Relaxed structures: CdZnSnO4

The amount of N in CdZnSnO4 was varied, by putting it in place of one O atom (site 1 of 4) in cells of 28 and 14 atoms. In each cell the atoms and the lattice relaxed.

N substituting for O (site 1 of 4) in CdZnSnO4 (Pmc21), 6.25% N, spin-polarized, relaxed in PBE (VASP):
28
Lattice="-3.3126 5.2947 -0.0042 -3.3126 -5.2947 0.0042 3.3126 -0.0082 10.9561" pbc="T T T"
Sn -3.313 -1.259 0.074
Sn -3.313 4.025 0.112
O -4.955 -0.249 1.098
O -1.67 -0.249 1.098
Zn -4.97 1.664 1.31
Zn -1.655 1.664 1.31
O -3.313 -2.559 1.795
O -3.313 2.738 1.813
Cd -1.665 -1.233 3.289
Cd -1.648 4.062 3.285
O 0 0.046 3.946
O -3.313 0.074 3.94
O -1.671 -2.812 4.959
O -1.642 2.483 4.955
Sn -3.313 1.249 5.534
Sn 0 1.238 5.531
O -1.656 0.235 6.525
O 1.656 0.235 6.525
Zn -1.648 -1.678 6.739
Zn -1.665 3.616 6.735
O 0 -2.734 7.226
O 0 2.545 7.274
Cd -1.621 1.231 8.749
Cd 1.621 1.231 8.749
O 0 -0.116 9.415
N -3.313 0.055 9.496
O -1.664 -2.51 10.47
O -1.648 2.785 10.466

N substituting for O (site 1 of 4) in CdZnSnO4 (Pmc21), 12.5% N, spin-polarized, relaxed in PBE (VASP):
14
Lattice="3.2878 0 0 0 5.3074 -0.0171 0 -0.0345 10.9893" pbc="T T T"
Sn 0 4.018 0.095
O 1.644 5.05 1.083
Zn 1.644 1.651 1.347
O 0 2.744 1.827
Cd 1.644 4.072 3.293
O 0 0.102 3.916
O 1.644 2.509 4.981
Sn 0 1.25 5.534
O 1.644 0.228 6.511
Zn 1.644 3.628 6.773
O 0 2.54 7.282
Cd 1.644 1.218 8.761
N 0 5.189 9.391
O 1.644 2.728 10.516
